Relaxed structures: HfVRe

A uniaxial stress strained HfVRe along [100]. Positive strain is tensile. Indices refer to the conventional cell of the ordered crystal (Imma). On the cubic axes of the simpler crystal in which V and Re aren't told apart, [100] is of the type <110>. The atoms and the rest of the lattice relaxed, so that the only stress is the imposed one.

HfVRe (Imma), -1% uniaxial strain along [100], relaxed in PBEsol (GPAW):
{"group": "Imma", "cell": {"a": 5.108, "b": 5.201, "c": 7.326}, "sites": [["Hf", "4e", 0, 0.25, 0.1254], ["Re", "4b", 0, 0, 0.5], ["V", "4d", 0.25, 0.25, 0.75]]}

HfVRe (Imma), +1% uniaxial strain along [100], relaxed in PBEsol (GPAW):
{"group": "Imma", "cell": {"a": 5.178, "b": 5.211, "c": 7.266}, "sites": [["Hf", "4e", 0, 0.25, 0.6242], ["Re", "4c", 0.25, 0.25, 0.25], ["V", "4a", 0, 0, 0]]}

HfVRe (Imma), +2% uniaxial strain along [100], relaxed in PBEsol (GPAW):
{"group": "Imma", "cell": {"a": 5.169, "b": 5.263, "c": 7.237}, "sites": [["Hf", "4e", 0, 0.25, 0.624], ["Re", "4c", 0.25, 0.25, 0.25], ["V", "4a", 0, 0, 0]]}

HfVRe (Imma), +2% uniaxial strain along [100], other dimensions held, relaxed in PBEsol (GPAW):
{"group": "Imma", "cell": {"a": 5.189, "b": 5.263, "c": 7.296}, "sites": [["Hf", "4e", 0, 0.25, 0.624], ["Re", "4c", 0.25, 0.25, 0.25], ["V", "4a", 0, 0, 0]]}
